Crystal record: InAl2P2As (P63mc)

The starting structure is that of AlP (P6_3mc), with 1/3 of the P replaced by As and 1/3 of the Al replaced by In in one ordered arrangement.

Structure relaxed by HSE06 in our DFT code. Relaxed separately: r2SCAN (our DFT code) and the machine-learned potential PET-OMat-S.

Computing times, on virtual CPUs of a shared AMD EPYC server
Method | k-points | One run
HSE06 (our DFT code) | 7×7×1 | 48 s on 2 CPUs
HSE06 (VASP) | 4×4×1 | not given
r2SCAN (our DFT code) | 7×7×1 | 28 s on 1 CPU
LAK (VASP) | 7×7×1 | not given
MGGAC (VASP) | 7×7×1 | not given
HISS (our DFT code) | 4×4×1 | 63 s on 1 CPU
PET-OMat-S | n/a | under 1 s on 1 CPU
One run is the wall time to compute the 12-atom cell from scratch, at fixed geometry with those k-points, plus any analysis of its bands, orbitals and charges, which differs between methods. Semilocal runs correct the energies, forces and stresses of HSE06 (VASP) for a coarse k-mesh, and a single run's time leaves them out.

The formation energy's elemental references include orthorhombic P.

data_InAl2P2As
_symmetry_space_group_name_H-M 'P63mc'
_symmetry_Int_Tables_number 186
_cell_length_a 4.001
_cell_length_b 4.001
_cell_length_c 19.847
_cell_angle_alpha 90
_cell_angle_beta 90
_cell_angle_gamma 120
loop_
_atom_site_label
_atom_site_fract_x
_atom_site_fract_y
_atom_site_fract_z
Al1 0.6667 0.3333 0.17
Al2 0.3333 0.6667 0.3268
P1 0.3333 0.6667 0.1332
P2 0.6667 0.3333 0.2902
As1 0.3333 0.6667 0.4502
In1 0.3333 0.6667 0.0046

Property | HSE06 | r2SCAN | PET-OMat-S
Band gap (eV) | 1.54 | 1.22 | n/a
Formation energy (eV/atom) | −0.534 | −0.553 | −0.420
Volume per atom (Å³) | 22.93 | 22.96 | 23.48
Bulk modulus (GPa) | n/a | n/a | 68

In HSE06 the gap is indirect; the valence edge is mainly As p. Local-orbital PBEsol+D3 in the program PySCF disagrees on the band gap, giving 0.77 eV. LDA in the program GPAW disagrees on the band gap, giving 0.77 eV.

At 0 K, PBEsol in our DFT code finds no imaginary vibration at the zone centre.